Relaxed structures: Al2GaAs3

Films of Al2GaAs3 with (11-20) faces were cut to different thicknesses. Each has the bulk's composition, and bare surfaces. Indices refer to the conventional cell of the ordered crystal (P3m1). On the cubic axes of the simpler crystal in which Ga and Al aren't told apart, (11-20) is of the type {110}. The in-plane lattice was held at the bulk's, and all atoms relaxed.

The (11-20) surface of Al2GaAs3 (P3m1), 4.0 Å film, relaxed in PBEsol (GPAW):
12
Lattice="9.8437 0 0 0 6.9667 0 0 0 15.0067" pbc="T T F"
As 8.898 1.335 6.251
As 2.324 3.685 6.26
As 5.606 5.996 6.251
Ga 6.689 0.988 7.239
Al 0.139 3.273 7.269
Al 3.414 5.624 7.269
Al 3.414 2.141 7.738
Al 0.139 6.756 7.738
Ga 6.689 4.471 7.767
As 2.324 0.202 8.747
As 5.606 2.513 8.756
As 8.898 4.819 8.756

The (11-20) surface of Al2GaAs3 (P3m1), 8.0 Å film, relaxed in PBEsol (GPAW):
24
Lattice="9.8437 0 0 0 6.9667 0 0 0 19.0202" pbc="T T F"
As 9.039 1.148 6.237
As 2.471 3.468 6.24
As 5.761 5.778 6.235
Ga 6.723 0.929 6.986
Al 0.174 3.241 7.025
Al 3.456 5.56 7.018
Al 9.747 0.143 8.372
Al 3.178 2.461 8.37
Ga 6.471 4.769 8.383
As 2.376 0.124 8.569
As 5.644 2.438 8.564
As 8.946 4.775 8.574
As 8.946 1.292 10.446
As 2.376 3.608 10.452
As 5.644 5.921 10.456
Ga 6.471 1.285 10.637
Al 9.747 3.626 10.648
Al 3.178 5.945 10.65
Al 3.456 2.076 12.003
Ga 6.723 4.412 12.034
Al 0.174 6.724 11.995
As 5.761 2.295 12.786
As 9.039 4.631 12.783
As 2.471 6.952 12.78
